Crystal record: Pt4SeS5Te2 (P1)

Pt4SeS5Te2 was derived from Pt2Se3Te (Cm; itself made from PtSe2 by substitution) by replacing 83.3% of the Se by S in an ordered pattern.

Our DFT code relaxed the cell in r2SCAN+D3(BJ), with our DFT code's soft PAW datasets, plane waves to 500 eV, Gaussian smearing of 0.1 eV. That geometry also served for the hybrid HSE06+D3(BJ) (our DFT code). A copy was also relaxed with rVV10 (our DFT code).

Computing times, on virtual CPUs of a shared AMD EPYC server
Method | k-points | One run
r2SCAN+D3(BJ) (our DFT code) | 5×5×5 | 4.2 min on 1 CPU
r2SCAN+D3(BJ) (VASP) | 5×5×5 | not given
rVV10 (our DFT code) | 5×5×5 | 2.9 min on 1 CPU
HSE06+D3(BJ) (our DFT code) | 5×5×5 | 2.4 min on 6 CPUs
One run is the wall time to compute the 12-atom cell from scratch, at fixed geometry with those k-points, plus any analysis of its bands, orbitals and charges, which differs between methods.

The formation energy's elemental references include the S8 molecule. HSE06+D3(BJ) tends to make a metal's bands too wide and its moments too large, so a GGA is often nearer to measurement. The density of states is a broadened average over interpolated bands, and can be 20% or more from the value at the Fermi level itself.

Formation energy (eV/atom): r2SCAN+D3(BJ) gives −0.449, rVV10 gives −0.391
Volume per atom (Å³): r2SCAN+D3(BJ) gives 20.11, rVV10 gives 21.15
Density of states within 0.4 eV of E_F (states/eV per atom): r2SCAN+D3(BJ) gives 0.20, HSE06+D3(BJ) gives 0.12, rVV10 gives 0.26

It has no band gap in r2SCAN+D3(BJ), and the states at the Fermi level are mainly Pt d and S p. It has none in HSE06+D3(BJ) either.

Its r2SCAN+D3(BJ) energy of mixing from Pt2Se3Te and Pt2S3Te in the Cm structure is +5 meV/atom.

The crystal is triclinic (P1). Its primitive cell in POSCAR format:
Pt4SeS5Te2
1.0
-2.904 1.8523 -5.2548
-6.007 -1.8537 0.3397
-3.1025 3.7067 5.5952
S Se Te Pt
5 1 2 4
Direct
0.9463 0.2771 0.1651
0.4541 0.7836 0.6652
0.06 0.728 0.834
0.4625 0.7965 0.1688
0.9615 0.2981 0.6673
0.5441 0.2131 0.3346
0.0261 0.6913 0.3334
0.525 0.1925 0.8321
0.0084 0.0016 0.9964
0.5074 0.5045 0.4985
0.0049 0.0041 0.505
0.4997 0.5095 0.9996